Relaxed structures: Bi2WO6

Biaxial strain was applied to Bi2WO6 in the (100) plane. Positive strain is tensile. The atoms and the rest of the lattice relaxed, so that the only stress is the imposed one.

Bi2WO6 (Aea2), -2% biaxial strain in the (100) plane, relaxed in HSE06:
{"group": "Aea2", "cell": {"a": 5.541, "b": 16.356, "c": 5.433}, "sites": [["Bi", "8b", 0.0254, 0.3266, 0.4975], ["O", "8b", 0.0779, 0.3927, 0.1052], ["O", "8b", 0.235, 0.2498, 0.7842], ["O", "8b", 0.2406, 0.0212, 0.3196], ["W", "4a", 0, 0, 0.5284]]}

Bi2WO6 (Aea2), -2% biaxial strain in the (100) plane, relaxed in PBEsol:
{"group": "Aea2", "cell": {"a": 5.538, "b": 16.182, "c": 5.372}, "sites": [["Bi", "8b", 0.0223, 0.3278, 0.5126], ["O", "8b", 0.0763, 0.3904, 0.0984], ["O", "8b", 0.2417, 0.2476, 0.787], ["O", "8b", 0.243, 0.0212, 0.3101], ["W", "4a", 0, 0, 0.5251]]}

Bi2WO6 (Aea2), -2% biaxial strain in the (100) plane, relaxed in r2SCAN:
{"group": "Aea2", "cell": {"a": 5.555, "b": 16.23, "c": 5.408}, "sites": [["Bi", "8b", 0.023, 0.3274, 0.5067], ["O", "8b", 0.0735, 0.3908, 0.0999], ["O", "8b", 0.2386, 0.2486, 0.7876], ["O", "8b", 0.2423, 0.0203, 0.3139], ["W", "4a", 0, 0, 0.5251]]}

Bi2WO6 (Aea2), -1% biaxial strain in the (100) plane, relaxed in HSE06:
{"group": "Aea2", "cell": {"a": 5.514, "b": 16.523, "c": 5.488}, "sites": [["Bi", "8b", 0.0262, 0.1737, 0.0089], ["O", "8b", 0.0797, 0.1062, 0.392], ["O", "8b", 0.2326, 0.2492, 0.7191], ["O", "8b", 0.2412, 0.4787, 0.1751], ["W", "4a", 0, 0, 0.4685]]}

Bi2WO6 (Aea2), -1% biaxial strain in the (100) plane, relaxed in PBEsol:
{"group": "Aea2", "cell": {"a": 5.504, "b": 16.347, "c": 5.427}, "sites": [["Bi", "8b", 0.0227, 0.1726, 0.9937], ["O", "8b", 0.0782, 0.1086, 0.3986], ["O", "8b", 0.2405, 0.2517, 0.7171], ["O", "8b", 0.2439, 0.4788, 0.1843], ["W", "4a", 0, 0, 0.4713]]}

Bi2WO6 (Aea2), -1% biaxial strain in the (100) plane, relaxed in r2SCAN:
{"group": "Aea2", "cell": {"a": 5.524, "b": 16.396, "c": 5.463}, "sites": [["Bi", "8b", 0.0237, 0.1729, 0.9993], ["O", "8b", 0.0753, 0.1082, 0.3974], ["O", "8b", 0.2367, 0.2504, 0.7157], ["O", "8b", 0.243, 0.4796, 0.181], ["W", "4a", 0, 0, 0.4718]]}

Bi2WO6 (Aea2), +1% biaxial strain in the (100) plane, relaxed in HSE06:
{"group": "Aea2", "cell": {"a": 5.468, "b": 16.856, "c": 5.599}, "sites": [["Bi", "8b", 0.0286, 0.1742, 0.022], ["O", "8b", 0.084, 0.1041, 0.3866], ["O", "8b", 0.2253, 0.2468, 0.7243], ["O", "8b", 0.2417, 0.4785, 0.1651], ["W", "4a", 0, 0, 0.4626]]}

Bi2WO6 (Aea2), +1% biaxial strain in the (100) plane, relaxed in PBEsol:
{"group": "Aea2", "cell": {"a": 5.443, "b": 16.677, "c": 5.536}, "sites": [["Bi", "8b", 0.024, 0.3266, 0.4936], ["O", "8b", 0.0829, 0.3936, 0.1075], ["O", "8b", 0.2375, 0.2499, 0.7748], ["O", "8b", 0.245, 0.0215, 0.3268], ["W", "4a", 0, 0, 0.5359]]}

Bi2WO6 (Aea2), +1% biaxial strain in the (100) plane, relaxed in r2SCAN:
{"group": "Aea2", "cell": {"a": 5.469, "b": 16.727, "c": 5.573}, "sites": [["Bi", "8b", 0.0255, 0.1736, 0.0119], ["O", "8b", 0.0798, 0.106, 0.3918], ["O", "8b", 0.2314, 0.2483, 0.7219], ["O", "8b", 0.2438, 0.4793, 0.171], ["W", "4a", 0, 0, 0.4656]]}

Bi2WO6 (Aea2), +2% biaxial strain in the (100) plane, relaxed in HSE06:
{"group": "Aea2", "cell": {"a": 5.447, "b": 17.023, "c": 5.655}, "sites": [["Bi", "8b", 0.0303, 0.3257, 0.4715], ["O", "8b", 0.0862, 0.397, 0.1157], ["O", "8b", 0.22, 0.2548, 0.7741], ["O", "8b", 0.2418, 0.0215, 0.3394], ["W", "4a", 0, 0, 0.5399]]}

Bi2WO6 (Aea2), +2% biaxial strain in the (100) plane, relaxed in PBEsol:
{"group": "Aea2", "cell": {"a": 5.415, "b": 16.842, "c": 5.591}, "sites": [["Bi", "8b", 0.0248, 0.1738, 0.0128], ["O", "8b", 0.0856, 0.1053, 0.3894], ["O", "8b", 0.2354, 0.2492, 0.729], ["O", "8b", 0.2454, 0.4783, 0.1678], ["W", "4a", 0, 0, 0.4607]]}

Bi2WO6 (Aea2), +2% biaxial strain in the (100) plane, relaxed in r2SCAN:
{"group": "Aea2", "cell": {"a": 5.445, "b": 16.893, "c": 5.628}, "sites": [["Bi", "8b", 0.0266, 0.1738, 0.0184], ["O", "8b", 0.0823, 0.1049, 0.389], ["O", "8b", 0.2275, 0.247, 0.7244], ["O", "8b", 0.2441, 0.4791, 0.1661], ["W", "4a", 0, 0, 0.4628]]}

Bi2WO6 (Aea2), +2% biaxial strain in the (100) plane, other dimensions held, relaxed in HSE06:
{"group": "Aea2", "cell": {"a": 5.49, "b": 17.023, "c": 5.655}, "sites": [["Bi", "8b", 0.0311, 0.3254, 0.47], ["O", "8b", 0.0855, 0.3971, 0.1167], ["O", "8b", 0.2197, 0.2545, 0.7744], ["O", "8b", 0.2403, 0.0215, 0.3397], ["W", "4a", 0, 0, 0.5395]]}

Bi2WO6 (Aea2), +2% biaxial strain in the (100) plane, other dimensions held, relaxed in PBEsol:
{"group": "Aea2", "cell": {"a": 5.473, "b": 16.842, "c": 5.591}, "sites": [["Bi", "8b", 0.0265, 0.1741, 0.0146], ["O", "8b", 0.0859, 0.105, 0.3878], ["O", "8b", 0.2344, 0.2494, 0.7286], ["O", "8b", 0.2434, 0.4782, 0.1676], ["W", "4a", 0, 0, 0.4615]]}

Bi2WO6 (Aea2), +2% biaxial strain in the (100) plane, other dimensions held, relaxed in r2SCAN:
{"group": "Aea2", "cell": {"a": 5.496, "b": 16.893, "c": 5.628}, "sites": [["Bi", "8b", 0.0279, 0.174, 0.0201], ["O", "8b", 0.0821, 0.1046, 0.3876], ["O", "8b", 0.2267, 0.2472, 0.7239], ["O", "8b", 0.2423, 0.479, 0.1659], ["W", "4a", 0, 0, 0.4634]]}
